Relaxed structures: BN

Shear strain was applied to BN between [0001] and [1-100]. The strain is the decrease of the right angle between them, in hundredths of a radian. Only the atoms relaxed in the strained cells.

BN (P63/mmc), relaxed in rev-vdW-DF2 (CP2K):
{"group": "P6_3/mmc", "cell": {"a": 2.516, "c": 6.545}, "sites": [["B", "2c", "1/3", "2/3", 0.25], ["N", "2d", "1/3", "2/3", 0.75]]}

BN (P63/mmc), +1.5% shear strain between [0001] and [1-100], relaxed in r2SCAN+rVV10 (our DFT code) (doubtful):
{"group": "C2/m", "cell": {"a": 4.331, "b": 2.501, "c": 6.524, "beta": 90.86}, "sites": [["B", "4i", 0.1665, 0.5, 0.25], ["N", "4i", 0.1668, 0.5, 0.75]]}

BN (P63/mmc), +1.5% shear strain between [0001] and [1-100], relaxed in rVV10 (our DFT code):
{"group": "C2/m", "cell": {"a": 4.359, "b": 2.517, "c": 6.641, "beta": 90.86}, "sites": [["B", "4i", 0.1666, 0.5, 0.25], ["N", "4i", 0.1667, 0.5, 0.75]]}

BN (P63/mmc), +1.5% shear strain between [0001] and [1-100], relaxed in rev-vdW-DF2 (CP2K):
{"group": "C2/m", "cell": {"a": 4.358, "b": 2.516, "c": 6.546, "beta": 90.86}, "sites": [["B", "4i", 0.1666, 0.5, 0.25], ["N", "4i", 0.1667, 0.5, 0.75]]}

BN (P63/mmc), +3% shear strain between [0001] and [1-100], relaxed in r2SCAN+rVV10 (our DFT code) (doubtful):
{"group": "C2/m", "cell": {"a": 4.332, "b": 2.501, "c": 6.525, "beta": 91.72}, "sites": [["B", "4i", 0.1661, 0.5, 0.25], ["N", "4i", 0.1672, 0.5, 0.75]]}

BN (P63/mmc), +3% shear strain between [0001] and [1-100], relaxed in rVV10 (our DFT code):
{"group": "C2/m", "cell": {"a": 4.359, "b": 2.517, "c": 6.641, "beta": 91.72}, "sites": [["B", "4i", 0.1664, 0.5, 0.25], ["N", "4i", 0.1669, 0.5, 0.75]]}

BN (P63/mmc), +3% shear strain between [0001] and [1-100], relaxed in rev-vdW-DF2 (CP2K):
{"group": "C2/m", "cell": {"a": 4.358, "b": 2.516, "c": 6.546, "beta": 91.72}, "sites": [["B", "4i", 0.1665, 0.5, 0.25], ["N", "4i", 0.1669, 0.5, 0.75]]}

BN (P63/mmc), +4.5% shear strain between [0001] and [1-100], relaxed in r2SCAN+rVV10 (our DFT code) (doubtful):
{"group": "C2/m", "cell": {"a": 4.332, "b": 2.501, "c": 6.526, "beta": 92.58}, "sites": [["B", "4i", 0.1655, 0.5, 0.25], ["N", "4i", 0.1678, 0.5, 0.75]]}

BN (P63/mmc), +4.5% shear strain between [0001] and [1-100], relaxed in rVV10 (our DFT code):
{"group": "C2/m", "cell": {"a": 4.36, "b": 2.517, "c": 6.642, "beta": 92.58}, "sites": [["B", "4i", 0.1661, 0.5, 0.25], ["N", "4i", 0.1672, 0.5, 0.75]]}

BN (P63/mmc), +4.5% shear strain between [0001] and [1-100], relaxed in LDA (GPAW):
{"group": "C2/m", "cell": {"a": 4.312, "b": 2.489, "c": 6.375, "beta": 92.58}, "sites": [["B", "4i", 0.1651, 0.5, 0.25], ["N", "4i", 0.1682, 0.5, 0.75]]}

BN (P63/mmc), +4.5% shear strain between [0001] and [1-100], relaxed in rev-vdW-DF2 (CP2K):
{"group": "C2/m", "cell": {"a": 4.359, "b": 2.516, "c": 6.547, "beta": 92.58}, "sites": [["B", "4i", 0.1662, 0.5, 0.25], ["N", "4i", 0.1672, 0.5, 0.75]]}
